Relaxed structures: Ca2FeN2

In Ca2FeN2, a fraction x of the Fe atoms was replaced by Mn. Every composition used one cell of 10 atoms with 2 of these sites, and the atoms and the lattice relaxed.

Ca2FeN2 (C2/m), spin-polarized, not the ground state, relaxed in SOGGA (VASP):
{"group": "C2/m", "cell": {"a": 10.668, "b": 4.911, "c": 6.556, "beta": 121.02}, "sites": [["Ca", "4i", 0.0387, 0, 0.2751], ["Ca", "4i", 0.1812, 0.5, 0.1078], ["Fe", "4i", 0.127, 0.5, 0.6289], ["N", "4i", 0.0189, 0.5, 0.301], ["N", "4i", 0.1906, 0, 0.1191]]}

Ca4MnFeN4 (Cm), spin-polarized, not the ground state, relaxed in SOGGA (VASP):
{"group": "Cm", "cell": {"a": 10.664, "b": 4.929, "c": 6.532, "beta": 120.66}, "sites": [["Ca", "2a", 0.0343, 0, 0.2717], ["Ca", "2a", 0.1816, 0.5, 0.1094], ["Ca", "2a", 0.3172, 0, 0.8881], ["Ca", "2a", 0.4616, 0.5, 0.7255], ["Fe", "2a", 0.1307, 0.5, 0.6285], ["Mn", "2a", 0.3754, 0, 0.3754], ["N", "2a", 0.0133, 0.5, 0.2967], ["N", "2a", 0.1936, 0, 0.1251], ["N", "2a", 0.3124, 0.5, 0.8863], ["N", "2a", 0.48, 0, 0.6935]]}

Ca4MnFeN4 (Cm), spin-polarized, not the ground state, relaxed in r2SCAN (our DFT code) (doubtful):
{"group": "Cm", "cell": {"a": 10.84, "b": 4.976, "c": 6.656, "beta": 120.18}, "sites": [["Ca", "2a", 0.031, 0, 0.2624], ["Ca", "2a", 0.1783, 0.5, 0.1032], ["Ca", "2a", 0.3221, 0, 0.8943], ["Ca", "2a", 0.4629, 0.5, 0.7303], ["Fe", "2a", 0.1318, 0.5, 0.6289], ["Mn", "2a", 0.3761, 0, 0.3752], ["N", "2a", 0.0135, 0.5, 0.2924], ["N", "2a", 0.1947, 0, 0.1306], ["N", "2a", 0.3118, 0.5, 0.8835], ["N", "2a", 0.4779, 0, 0.6992]]}

Ca4MnFeN4 (Cm), spin-polarized, not the ground state, relaxed in HSE06 (our DFT code) (doubtful):
{"group": "Cm", "cell": {"a": 10.904, "b": 4.965, "c": 6.709, "beta": 120.36}, "sites": [["Ca", "2a", 0.0314, 0, 0.2607], ["Ca", "2a", 0.1781, 0.5, 0.0975], ["Ca", "2a", 0.3234, 0, 0.8971], ["Ca", "2a", 0.4611, 0.5, 0.7309], ["Fe", "2a", 0.1341, 0.5, 0.6307], ["Mn", "2a", 0.3775, 0, 0.3759], ["N", "2a", 0.011, 0.5, 0.2914], ["N", "2a", 0.1967, 0, 0.1356], ["N", "2a", 0.3144, 0.5, 0.8873], ["N", "2a", 0.4724, 0, 0.693]]}

Ca2MnN2 (C2/m), spin-polarized, not the ground state, relaxed in PBEsol (our DFT code):
{"group": "C2/m", "cell": {"a": 10.702, "b": 4.936, "c": 6.462, "beta": 119.88}, "sites": [["Ca", "4i", 0.031, 0, 0.271], ["Ca", "4i", 0.1809, 0.5, 0.1173], ["Mn", "4i", 0.1288, 0.5, 0.6281], ["N", "4i", 0.0132, 0.5, 0.2997], ["N", "4i", 0.1924, 0, 0.1286]]}

Ca2MnN2 (C2/m), spin-polarized, not the ground state, relaxed in SOGGA (VASP):
{"group": "C2/m", "cell": {"a": 10.687, "b": 4.939, "c": 6.451, "beta": 119.86}, "sites": [["Ca", "4i", 0.0311, 0, 0.2717], ["Ca", "4i", 0.1811, 0.5, 0.1182], ["Mn", "4i", 0.129, 0.5, 0.628], ["N", "4i", 0.0131, 0.5, 0.2992], ["N", "4i", 0.1926, 0, 0.128]]}

Ca2MnN2 (C2/m), spin-polarized, not the ground state, relaxed in HSE06 (our DFT code) (doubtful):
{"group": "C2/m", "cell": {"a": 10.881, "b": 4.984, "c": 6.584, "beta": 119.51}, "sites": [["Ca", "4i", 0.0293, 0, 0.2649], ["Ca", "4i", 0.1764, 0.5, 0.1124], ["Mn", "4i", 0.1286, 0.5, 0.6277], ["N", "4i", 0.0132, 0.5, 0.294], ["N", "4i", 0.1935, 0, 0.1346]]}

Ca2MnN2 (C2/m), spin-polarized, not the ground state, relaxed in LDA (CP2K):
{"group": "C2/m", "cell": {"a": 10.605, "b": 4.9, "c": 6.396, "beta": 119.97}, "sites": [["Ca", "4i", 0.0318, 0, 0.2735], ["Ca", "4i", 0.1806, 0.5, 0.1187], ["Mn", "4i", 0.1287, 0.5, 0.6284], ["N", "4i", 0.0136, 0.5, 0.2986], ["N", "4i", 0.1925, 0, 0.1276]]}
